Computed properties of CsRbPdHgI6 (P42/mmc)

This crystal was derived from Cs2PdHgCl6 (I4/mmm) by replacing Cl by I, then replacing 50% of the Cs by Rb in an ordered pattern, then rearranging the Rb and Cs atoms into a pattern of space group P42/mmc.

Our DFT code relaxed the cell in PBE, with our DFT code's soft PAW datasets, plane waves to 420 eV, Gaussian smearing of 0.02 eV. That geometry also served for the hybrid HSE06 (VASP). A copy was also relaxed with the machine-learned potential MACE-MPA-0.

Computing times, on virtual CPUs of a shared Intel Xeon (Granite Rapids) server
Method | k-points | One run
PBE (our DFT code) | 2×2×2 | 1.7 min on 2 CPUs
HSE06 (VASP) | 1×1×1 | not given
MACE-MPA-0 | n/a | under 1 s on 1 CPU
One run is the wall time to compute the 20-atom cell from scratch, at fixed geometry with those k-points, plus any analysis of its bands, orbitals and charges, which differs between methods.

A machine-learned potential finds that this structure, once disturbed, distorts and gains at least 10 meV per atom. The HSE06 k-mesh misses a band edge, which was reached by a step of 0.63 eV along the PBE bands. Spin-orbit coupling is left out of the properties listed below, though the crystal holds Hg and I. The formation energy's elemental references include the I2 molecule.

The crystal is tetragonal (P42/mmc). Its primitive cell in POSCAR format:
CsRbPdHgI6
1.0
0 8.6391 0
8.6391 0 0
0 0 -11.9615
I Pd Rb Cs Hg
12 2 2 2 2
Direct
0 0 0.2756
0.5 0.5 0.7756
0 0 0.7244
0.5 0.5 0.2244
0.2193 0.2168 0
0.7168 0.7193 0.5
0.2832 0.2807 0.5
0.7807 0.7832 0
0.7168 0.2807 0.5
0.2193 0.7832 0
0.2832 0.7193 0.5
0.7807 0.2168 0
0 0 0
0.5 0.5 0.5
0.5 0 0.75
0.5 0 0.25
0 0.5 0.25
0 0.5 0.75
0 0 0.5
0.5 0.5 0

Method | Band gap (eV) | Formation energy (eV/atom) | Volume per atom (Å³) | Harmonic-mean electron mass (m_e)
PBE | 0.96 | −0.888 | 44.64 | 0.503
HSE06 | 1.89 | n/a | n/a | n/a
MACE-MPA-0 | n/a | −0.907 | 45.65 | n/a

In PBE the gap is indirect; the valence edge is mainly I p.

At 0 K, MACE-MPA-0 finds a vibration that is very soft or unstable.